Relaxed structures: TiSiN2O

One point defect at a time was put into TiSiN2O: N vacancy (next to 2 Si and 1 Ti); Ti vacancy. The perfect cell has 30 atoms. Its lattice was held, and the atoms relaxed.

A neutral N vacancy (next to 2 Si and 1 Ti) in TiSiN2O (Cc), 30-atom cell, spin-polarized, relaxed in PBEsol:
29
Lattice="-4.7664 -2.9031 5.0825 4.7763 -2.9031 5.0895 0.005 5.8062 5.086" pbc="T T T"
O -0.114 0.992 1.091
O -0.101 -1.181 3.713
Ti 1.681 -0.926 3.923
Si -1.697 -0.846 3.886
N -2.124 -0.582 5.548
N 2.151 -0.841 5.754
O -0.06 1.113 6.248
Si 3.063 -2.168 6.42
Si -1.671 0.854 6.43
Ti -3.082 -1.976 6.475
Ti 1.715 0.896 6.476
N 2.71 -2.287 8.112
N -2.092 0.63 8.097
N 2.717 3.522 8.118
N -2.61 3.682 8.249
N -2.628 -2.12 8.312
N 2.134 0.775 8.325
O -0.095 -1.162 8.789
Ti 1.693 -0.936 9.033
Si -1.683 -0.816 8.981
O 4.649 1.743 8.965
Ti -3.084 2.016 9.009
Si 3.05 2.08 9.05
N -2.05 -0.609 10.662
N 2.251 -0.696 10.841
N -2.529 2.165 10.835
O -0.028 1.2 11.318
Si -1.629 0.844 11.523
Ti 1.767 1.042 11.457
